Relaxed structures: Ni3In

The amount of Mn in Ni3In was varied, by putting it in place of one Ni atom in cells of 32, 16 and 8 atoms. In each cell the atoms and the lattice relaxed.

Mn substituting for Ni in Ni3In (Pm-3m), 4.17% Mn, spin-polarized, relaxed in r2SCAN:
{"group": "P4/mmm", "cell": {"a": 7.458, "c": 7.344}, "sites": [["In", "4j", 0.2571, 0.2571, 0], ["In", "4k", 0.2483, 0.2483, 0.5], ["Mn", "1a", 0, 0, 0], ["Ni", "1b", 0, 0, 0.5], ["Ni", "1c", 0.5, 0.5, 0], ["Ni", "1d", 0.5, 0.5, 0.5], ["Ni", "2e", 0, 0.5, 0.5], ["Ni", "2f", 0, 0.5, 0], ["Ni", "8s", 0, 0.2508, 0.247], ["Ni", "8t", 0.2495, 0.5, 0.2539]]}

Mn substituting for Ni in Ni3In (Pm-3m), 4.17% Mn, spin-polarized, relaxed in PBEsol:
{"group": "P4/mmm", "cell": {"a": 7.424, "c": 7.304}, "sites": [["In", "4j", 0.2564, 0.2564, 0], ["In", "4k", 0.2479, 0.2479, 0.5], ["Mn", "1a", 0, 0, 0], ["Ni", "1b", 0, 0, 0.5], ["Ni", "1c", 0.5, 0.5, 0], ["Ni", "1d", 0.5, 0.5, 0.5], ["Ni", "2e", 0, 0.5, 0.5], ["Ni", "2f", 0, 0.5, 0], ["Ni", "8s", 0, 0.2499, 0.2458], ["Ni", "8t", 0.2497, 0.5, 0.2536]]}

Mn substituting for Ni in Ni3In (Pm-3m), 4.17% Mn, spin-polarized, relaxed in HSE06 (doubtful):
{"group": "P4/mmm", "cell": {"a": 7.804, "c": 6.979}, "sites": [["In", "4j", 0.2545, 0.2545, 0], ["In", "4k", 0.2448, 0.2448, 0.5], ["Mn", "1a", 0, 0, 0], ["Ni", "1b", 0, 0, 0.5], ["Ni", "1c", 0.5, 0.5, 0], ["Ni", "1d", 0.5, 0.5, 0.5], ["Ni", "2e", 0, 0.5, 0.5], ["Ni", "2f", 0, 0.5, 0], ["Ni", "8s", 0, 0.254, 0.2465], ["Ni", "8t", 0.2579, 0.5, 0.2552]]}

Mn substituting for Ni in Ni3In (Pm-3m), 8.33% Mn, spin-polarized, relaxed in r2SCAN:
{"group": "I4/mmm", "cell": {"a": 7.514, "c": 7.305}, "sites": [["In", "8h", 0.2418, 0.2418, 0.5], ["Mn", "2a", 0, 0, 0], ["Ni", "2b", 0, 0, 0.5], ["Ni", "4c", 0, 0.5, 0], ["Ni", "16n", 0, 0.2521, 0.2438]]}

Mn substituting for Ni in Ni3In (Pm-3m), 8.33% Mn, spin-polarized, relaxed in PBEsol:
{"group": "I4/mmm", "cell": {"a": 7.475, "c": 7.253}, "sites": [["In", "8h", 0.2419, 0.2419, 0.5], ["Mn", "2a", 0, 0, 0], ["Ni", "2b", 0, 0, 0.5], ["Ni", "4c", 0, 0.5, 0], ["Ni", "16n", 0, 0.2508, 0.2424]]}

Mn substituting for Ni in Ni3In (Pm-3m), 8.33% Mn, spin-polarized, relaxed in HSE06 (doubtful):
{"group": "I4/mmm", "cell": {"a": 7.96, "c": 6.776}, "sites": [["In", "8h", 0.2438, 0.2438, 0.5], ["Mn", "2a", 0, 0, 0], ["Ni", "2b", 0, 0, 0.5], ["Ni", "4c", 0, 0.5, 0], ["Ni", "16n", 0, 0.2498, 0.2457]]}

Mn substituting for Ni in Ni3In (Pm-3m), 16.7% Mn, spin-polarized, relaxed in r2SCAN:
{"group": "I4/mmm", "cell": {"a": 5.483, "c": 7.024}, "sites": [["In", "4c", 0, 0.5, 0], ["Mn", "2b", 0, 0, 0.5], ["Ni", "2a", 0, 0, 0], ["Ni", "8f", 0.25, 0.25, 0.25]]}

Mn substituting for Ni in Ni3In (Pm-3m), 16.7% Mn, spin-polarized, relaxed in PBEsol:
{"group": "I4/mmm", "cell": {"a": 5.397, "c": 7.093}, "sites": [["In", "4c", 0, 0.5, 0], ["Mn", "2b", 0, 0, 0.5], ["Ni", "2a", 0, 0, 0], ["Ni", "8f", 0.25, 0.25, 0.25]]}
